Relaxed structures: MgLaRhSi2

In MgLaRhSi2, a fraction x of the Mg atoms was replaced by Li. Every composition used one cell of 10 atoms with 2 of these sites, and the atoms and the lattice relaxed.

MgLaRhSi2 (F222), relaxed in r2SCAN (our DFT code):
{"group": "F222", "cell": {"a": 5.895, "b": 5.898, "c": 10.848}, "sites": [["La", "4a", 0, 0, 0], ["Mg", "4c", 0.25, 0.25, 0.25], ["Rh", "4d", 0.25, 0.25, 0.75], ["Si", "8g", 0, 0, 0.3879]]}

MgLaRhSi2 (started in F222), relaxed in PBEsol (our DFT code) (doubtful: it relaxed to a cell whose proportions differ from the given one's by over 8%):
{"group": "I-4m2", "cell": {"a": 4.123, "c": 10.811}, "sites": [["La", "2a", 0, 0, 0], ["Mg", "2d", 0, 0.5, 0.75], ["Rh", "2c", 0, 0.5, 0.25], ["Si", "4e", 0, 0, 0.3887]]}

MgLaRhSi2 (F222), relaxed in rev-vdW-DF2 (VASP):
{"group": "F222", "cell": {"a": 5.868, "b": 5.87, "c": 10.872}, "sites": [["La", "4a", 0, 0, 0], ["Mg", "4c", 0.25, 0.25, 0.25], ["Rh", "4d", 0.25, 0.25, 0.75], ["Si", "8g", 0, 0, 0.3887]]}

MgLaRhSi2 (started in F222), relaxed in MS-PBEl (VASP):
{"group": "I-4m2", "cell": {"a": 4.16, "c": 10.869}, "sites": [["La", "2a", 0, 0, 0], ["Mg", "2c", 0, 0.5, 0.25], ["Rh", "2d", 0, 0.5, 0.75], ["Si", "4e", 0, 0, 0.3888]]}

MgLaRhSi2 (F222), relaxed in r2SCAN+SOC (our DFT code):
{"group": "F222", "cell": {"a": 5.894, "b": 5.897, "c": 10.849}, "sites": [["La", "4a", 0, 0, 0], ["Mg", "4c", 0.25, 0.25, 0.25], ["Rh", "4d", 0.25, 0.25, 0.75], ["Si", "8g", 0, 0, 0.3879]]}

MgLaRhSi2 (F222), relaxed in HSE06 (our DFT code):
{"group": "F222", "cell": {"a": 5.858, "b": 5.862, "c": 10.863}, "sites": [["La", "4a", 0, 0, 0], ["Mg", "4c", 0.25, 0.25, 0.25], ["Rh", "4d", 0.25, 0.25, 0.75], ["Si", "8g", 0, 0, 0.3888]]}

MgLaRhSi2 (F222), relaxed in HSE03 (our DFT code):
{"group": "F222", "cell": {"a": 5.862, "b": 5.866, "c": 10.866}, "sites": [["La", "4a", 0, 0, 0], ["Mg", "4c", 0.25, 0.25, 0.25], ["Rh", "4d", 0.25, 0.25, 0.75], ["Si", "8g", 0, 0, 0.3888]]}

LiMgLa2Rh2Si4 (C222), relaxed in rev-vdW-DF2 (VASP):
{"group": "C222", "cell": {"a": 5.921, "b": 10.411, "c": 5.926}, "sites": [["La", "4k", 0.25, 0.25, 0.7484], ["Li", "2c", 0, 0.5, 0.5], ["Mg", "2a", 0, 0, 0], ["Rh", "2b", 0, 0.5, 0], ["Rh", "2d", 0, 0, 0.5], ["Si", "8l", 0.2418, 0.3673, 0.2586]]}

LiMgLa2Rh2Si4 (C222), relaxed in MS-PBEl (VASP):
{"group": "C222", "cell": {"a": 5.931, "b": 10.406, "c": 5.939}, "sites": [["La", "4k", 0.25, 0.25, 0.7478], ["Li", "2c", 0, 0.5, 0.5], ["Mg", "2a", 0, 0, 0], ["Rh", "2b", 0, 0.5, 0], ["Rh", "2d", 0, 0, 0.5], ["Si", "8l", 0.242, 0.3672, 0.2587]]}

LiMgLa2Rh2Si4 (C222), relaxed in r2SCAN+SOC (our DFT code):
{"group": "C222", "cell": {"a": 5.948, "b": 10.391, "c": 5.953}, "sites": [["La", "4k", 0.25, 0.25, 0.7474], ["Li", "2c", 0, 0.5, 0.5], ["Mg", "2a", 0, 0, 0], ["Rh", "2b", 0, 0.5, 0], ["Rh", "2d", 0, 0, 0.5], ["Si", "8l", 0.2427, 0.3678, 0.2574]]}

LiMgLa2Rh2Si4 (C222), relaxed in HSE06 (our DFT code):
{"group": "C222", "cell": {"a": 5.914, "b": 10.388, "c": 5.921}, "sites": [["La", "4k", 0.25, 0.25, 0.7484], ["Li", "2c", 0, 0.5, 0.5], ["Mg", "2a", 0, 0, 0], ["Rh", "2b", 0, 0.5, 0], ["Rh", "2d", 0, 0, 0.5], ["Si", "8l", 0.2422, 0.3674, 0.2585]]}

LiMgLa2Rh2Si4 (C222), relaxed in HSE03 (our DFT code):
{"group": "C222", "cell": {"a": 5.918, "b": 10.393, "c": 5.925}, "sites": [["La", "4k", 0.25, 0.25, 0.7517], ["Li", "2a", 0, 0, 0], ["Mg", "2c", 0, 0.5, 0.5], ["Rh", "2b", 0, 0.5, 0], ["Rh", "2d", 0, 0, 0.5], ["Si", "8l", 0.2422, 0.1326, 0.2415]]}

LiLaRhSi2 (F222), relaxed in r2SCAN (our DFT code):
{"group": "F222", "cell": {"a": 6.004, "b": 6.008, "c": 9.9}, "sites": [["La", "4a", 0, 0, 0], ["Li", "4d", 0.25, 0.25, 0.75], ["Rh", "4c", 0.25, 0.25, 0.25], ["Si", "8g", 0, 0, 0.3771]]}

LiLaRhSi2 (F222), relaxed in PBEsol (our DFT code) (doubtful: it relaxed to a cell whose proportions differ from the given one's by over 8%):
{"group": "F222", "cell": {"a": 5.937, "b": 5.941, "c": 9.842}, "sites": [["La", "4a", 0, 0, 0], ["Li", "4d", 0.25, 0.25, 0.75], ["Rh", "4c", 0.25, 0.25, 0.25], ["Si", "8g", 0, 0, 0.3768]]}

LiLaRhSi2 (F222), relaxed in r2SCAN+SOC (our DFT code):
{"group": "F222", "cell": {"a": 6.0, "b": 6.004, "c": 9.908}, "sites": [["La", "4a", 0, 0, 0], ["Li", "4d", 0.25, 0.25, 0.75], ["Rh", "4c", 0.25, 0.25, 0.25], ["Si", "8g", 0, 0, 0.377]]}

LiLaRhSi2 (F222), relaxed in HSE03 (our DFT code):
{"group": "F222", "cell": {"a": 5.986, "b": 5.99, "c": 9.841}, "sites": [["La", "4a", 0, 0, 0], ["Li", "4d", 0.25, 0.25, 0.75], ["Rh", "4c", 0.25, 0.25, 0.25], ["Si", "8g", 0, 0, 0.3764]]}
